Relaxed structures: WMoSe4

Biaxial strain was applied to a sheet of WMoSe4 in its plane. Positive strain is tensile. Only the atoms relaxed in the strained cells.

A sheet of WMoSe4, relaxed in PBE (GPAW):
6
Lattice="5.7495 0 0 0 3.3189 0 0 0 16.3621" pbc="T T F"
Se 3.833 0 6.507
Se 0.957 1.659 6.508
W 1.922 0 8.181
Mo 4.786 1.659 8.181
Se 3.833 0 9.855
Se 0.957 1.659 9.854

A sheet of WMoSe4, +1% biaxial strain in its plane, relaxed in PBE (GPAW):
6
Lattice="5.807 0 0 0 3.3522 0 0 0 16.3621" pbc="T T F"
Se 3.87 0 6.519
Se 0.968 1.676 6.52
W 1.941 0 8.181
Mo 4.833 1.676 8.181
Se 3.87 0 9.844
Se 0.968 1.676 9.842

A sheet of WMoSe4, +2% biaxial strain in its plane, relaxed in PBE (GPAW):
6
Lattice="5.8644 0 0 0 3.3854 0 0 0 16.3621" pbc="T T F"
Se 3.908 0 6.53
Se 0.978 1.693 6.532
W 1.961 0 8.181
Mo 4.88 1.693 8.181
Se 3.908 0 9.833
Se 0.978 1.693 9.831

A sheet of WMoSe4, +4% biaxial strain in its plane, relaxed in PBE (GPAW):
6
Lattice="5.9794 0 0 0 3.4518 0 0 0 16.3621" pbc="T T F"
Se 3.982 0 6.551
Se 1 1.726 6.553
W 2 0 8.181
Mo 4.975 1.726 8.181
Se 3.982 0 9.811
Se 1 1.726 9.809
